Relaxed structures: PbSnBi2

Hydrostatic pressure was applied to PbSnBi2. The atoms and the lattice relaxed at each pressure.

PbSnBi2 (R3m), at 2 GPa, relaxed in LDA (GPAW) (doubtful):
{"group": "R3m", "cell": {"a": 4.205, "c": 23.433}, "sites": [["Bi", "3a", 0, 0, 0.0594], ["Bi", "3a", 0, 0, 0.4807], ["Pb", "3a", 0, 0, 0.8977], ["Sn", "3a", 0, 0, 0.3121]]}

PbSnBi2 (R3m), at 4 GPa, relaxed in LDA (GPAW) (doubtful):
{"group": "R3m", "cell": {"a": 4.129, "c": 23.499}, "sites": [["Bi", "3a", 0, 0, 0.0595], ["Bi", "3a", 0, 0, 0.4805], ["Pb", "3a", 0, 0, 0.8981], ["Sn", "3a", 0, 0, 0.3119]]}

PbSnBi2 (R3m), at 6 GPa, relaxed in LDA (GPAW) (doubtful):
{"group": "R3m", "cell": {"a": 4.029, "c": 23.889}, "sites": [["Bi", "3a", 0, 0, 0.0596], ["Bi", "3a", 0, 0, 0.4799], ["Pb", "3a", 0, 0, 0.8985], ["Sn", "3a", 0, 0, 0.3121]]}
